Relaxed structures: Mg2Sc2MoWO8

Hydrostatic pressure was applied to Mg2Sc2MoWO8. The atoms and the lattice relaxed at each pressure.

Mg2Sc2MoWO8 (C2/m), spin-polarized, not the ground state, relaxed in r2SCAN+D3(BJ)-ATM:
{"group": "C2/m", "cell": {"a": 10.569, "b": 6.327, "c": 5.771, "beta": 122.95}, "sites": [["Mg", "4i", 0.1223, 0.5, 0.3711], ["Mo", "2c", 0, 0, 0.5], ["O", "4i", 0.2376, 0, 0.2279], ["O", "4i", 0.2386, 0, 0.7511], ["O", "8j", 0.0099, 0.2481, 0.7629], ["Sc", "4e", 0.25, 0.25, 0], ["W", "2a", 0, 0, 0]]}

Mg2Sc2MoWO8 (C2/m), spin-polarized, not the ground state, relaxed in HISS:
{"group": "C2/m", "cell": {"a": 10.589, "b": 6.279, "c": 5.913, "beta": 123.62}, "sites": [["Mg", "4i", 0.1237, 0.5, 0.3732], ["Mo", "2c", 0, 0, 0.5], ["O", "4i", 0.2395, 0, 0.7552], ["O", "4i", 0.2398, 0, 0.2259], ["O", "8j", 0.0103, 0.2435, 0.7615], ["Sc", "4e", 0.25, 0.25, 0], ["W", "2a", 0, 0, 0]]}

Mg2Sc2MoWO8 (C2/m), at 5 GPa, spin-polarized, not the ground state, relaxed in HSE06:
{"group": "C2/m", "cell": {"a": 10.493, "b": 6.266, "c": 5.754, "beta": 123.03}, "sites": [["Mg", "4i", 0.1223, 0.5, 0.3715], ["Mo", "2c", 0, 0, 0.5], ["O", "4i", 0.2385, 0, 0.2281], ["O", "4i", 0.2386, 0, 0.7512], ["O", "8j", 0.0102, 0.2477, 0.7623], ["Sc", "4e", 0.25, 0.25, 0], ["W", "2a", 0, 0, 0]]}

Mg2Sc2MoWO8 (C2/m), at 5 GPa, spin-polarized, not the ground state, relaxed in PBEsol:
{"group": "C2/m", "cell": {"a": 10.353, "b": 6.317, "c": 5.562, "beta": 121.79}, "sites": [["Mg", "4i", 0.1196, 0.5, 0.8736], ["Mo", "2c", 0, 0, 0.5], ["O", "4i", 0.2331, 0, 0.2381], ["O", "4i", 0.2376, 0, 0.7275], ["O", "8j", 0.0085, 0.2494, 0.2534], ["Sc", "4f", 0.25, 0.25, 0.5], ["W", "2a", 0, 0, 0]]}

Mg2Sc2MoWO8 (C2/m), at 5 GPa, spin-polarized, not the ground state, relaxed in r2SCAN:
{"group": "C2/m", "cell": {"a": 10.5, "b": 6.292, "c": 5.705, "beta": 122.79}, "sites": [["Mg", "4i", 0.1216, 0.5, 0.3705], ["Mo", "2c", 0, 0, 0.5], ["O", "4i", 0.2374, 0, 0.229], ["O", "4i", 0.2385, 0, 0.7496], ["O", "8j", 0.01, 0.2495, 0.7628], ["Sc", "4e", 0.25, 0.25, 0], ["W", "2a", 0, 0, 0]]}

Mg2Sc2MoWO8 (C2/m), at 5 GPa, spin-polarized, not the ground state, relaxed in r2SCAN+D3(BJ)-ATM:
{"group": "C2/m", "cell": {"a": 10.481, "b": 6.28, "c": 5.687, "beta": 122.76}, "sites": [["Mg", "4i", 0.1215, 0.5, 0.3704], ["Mo", "2c", 0, 0, 0.5], ["O", "4i", 0.2374, 0, 0.2294], ["O", "4i", 0.2385, 0, 0.7491], ["O", "8j", 0.01, 0.25, 0.7629], ["Sc", "4e", 0.25, 0.25, 0], ["W", "2a", 0, 0, 0]]}

Mg2Sc2MoWO8 (C2/m), at 10 GPa, spin-polarized, not the ground state, relaxed in HSE06:
{"group": "C2/m", "cell": {"a": 10.41, "b": 6.223, "c": 5.676, "beta": 122.78}, "sites": [["Mg", "4i", 0.1215, 0.5, 0.3708], ["Mo", "2c", 0, 0, 0.5], ["O", "4i", 0.2383, 0, 0.2297], ["O", "4i", 0.2383, 0, 0.7494], ["O", "8j", 0.0105, 0.2496, 0.7625], ["Sc", "4e", 0.25, 0.25, 0], ["W", "2a", 0, 0, 0]]}

Mg2Sc2MoWO8 (C2/m), at 10 GPa, spin-polarized, not the ground state, relaxed in PBEsol:
{"group": "C2/m", "cell": {"a": 10.255, "b": 6.272, "c": 5.497, "beta": 121.54}, "sites": [["Mg", "4i", 0.1186, 0.5, 0.8732], ["Mo", "2c", 0, 0, 0.5], ["O", "4i", 0.2328, 0, 0.2356], ["O", "4i", 0.2378, 0, 0.7295], ["O", "8j", 0.0084, 0.2508, 0.2534], ["Sc", "4f", 0.25, 0.25, 0.5], ["W", "2a", 0, 0, 0]]}

Mg2Sc2MoWO8 (C2/m), at 10 GPa, spin-polarized, not the ground state, relaxed in r2SCAN:
{"group": "C2/m", "cell": {"a": 10.422, "b": 6.249, "c": 5.634, "beta": 122.63}, "sites": [["Mg", "4i", 0.1209, 0.5, 0.37], ["Mo", "2c", 0, 0, 0.5], ["O", "4i", 0.2372, 0, 0.2301], ["O", "4i", 0.2384, 0, 0.748], ["O", "8j", 0.0101, 0.2513, 0.763], ["Sc", "4e", 0.25, 0.25, 0], ["W", "2a", 0, 0, 0]]}

Mg2Sc2MoWO8 (C2/m), at 10 GPa, spin-polarized, not the ground state, relaxed in r2SCAN+D3(BJ)-ATM:
{"group": "C2/m", "cell": {"a": 10.405, "b": 6.238, "c": 5.615, "beta": 122.6}, "sites": [["Mg", "4i", 0.1206, 0.5, 0.3697], ["Mo", "2c", 0, 0, 0.5], ["O", "4i", 0.2372, 0, 0.2306], ["O", "4i", 0.2384, 0, 0.7475], ["O", "8j", 0.0101, 0.2516, 0.7628], ["Sc", "4e", 0.25, 0.25, 0], ["W", "2a", 0, 0, 0]]}

Mg2Sc2MoWO8 (C2/m), at 15 GPa, spin-polarized, not the ground state, relaxed in HSE06:
{"group": "C2/m", "cell": {"a": 10.342, "b": 6.183, "c": 5.606, "beta": 122.59}, "sites": [["Mg", "4i", 0.1209, 0.5, 0.3702], ["Mo", "2c", 0, 0, 0.5], ["O", "4i", 0.2379, 0, 0.2309], ["O", "4i", 0.238, 0, 0.7474], ["O", "8j", 0.0108, 0.2514, 0.7627], ["Sc", "4e", 0.25, 0.25, 0], ["W", "2a", 0, 0, 0]]}

Mg2Sc2MoWO8 (C2/m), at 15 GPa, spin-polarized, not the ground state, relaxed in PBEsol:
{"group": "C2/m", "cell": {"a": 10.177, "b": 6.235, "c": 5.44, "beta": 121.35}, "sites": [["Mg", "4i", 0.1179, 0.5, 0.8727], ["Mo", "2c", 0, 0, 0.5], ["O", "4i", 0.2329, 0, 0.2347], ["O", "4i", 0.2379, 0, 0.7305], ["O", "8j", 0.0085, 0.2518, 0.2535], ["Sc", "4f", 0.25, 0.25, 0.5], ["W", "2a", 0, 0, 0]]}

Mg2Sc2MoWO8 (C2/m), at 15 GPa, spin-polarized, not the ground state, relaxed in r2SCAN:
{"group": "C2/m", "cell": {"a": 10.353, "b": 6.209, "c": 5.567, "beta": 122.47}, "sites": [["Mg", "4i", 0.1202, 0.5, 0.3693], ["Mo", "2c", 0, 0, 0.5], ["O", "4i", 0.237, 0, 0.2315], ["O", "4i", 0.2382, 0, 0.746], ["O", "8j", 0.0103, 0.2528, 0.7629], ["Sc", "4e", 0.25, 0.25, 0], ["W", "2a", 0, 0, 0]]}

Mg2Sc2MoWO8 (C2/m), at 15 GPa, spin-polarized, not the ground state, relaxed in r2SCAN+D3(BJ)-ATM:
{"group": "C2/m", "cell": {"a": 10.338, "b": 6.199, "c": 5.551, "beta": 122.44}, "sites": [["Mg", "4i", 0.12, 0.5, 0.3691], ["Mo", "2c", 0, 0, 0.5], ["O", "4i", 0.2369, 0, 0.2317], ["O", "4i", 0.2383, 0, 0.7458], ["O", "8j", 0.0104, 0.2531, 0.7629], ["Sc", "4e", 0.25, 0.25, 0], ["W", "2a", 0, 0, 0]]}

Mg2Sc2MoWO8 (C2/m), at 15 GPa, spin-polarized, not the ground state, relaxed in HISS:
{"group": "C2/m", "cell": {"a": 10.342, "b": 6.155, "c": 5.674, "beta": 122.97}, "sites": [["Mg", "4i", 0.1215, 0.5, 0.3712], ["Mo", "2c", 0, 0, 0.5], ["O", "4i", 0.2391, 0, 0.7501], ["O", "4i", 0.2392, 0, 0.2302], ["O", "8j", 0.0107, 0.2495, 0.762], ["Sc", "4e", 0.25, 0.25, 0], ["W", "2a", 0, 0, 0]]}
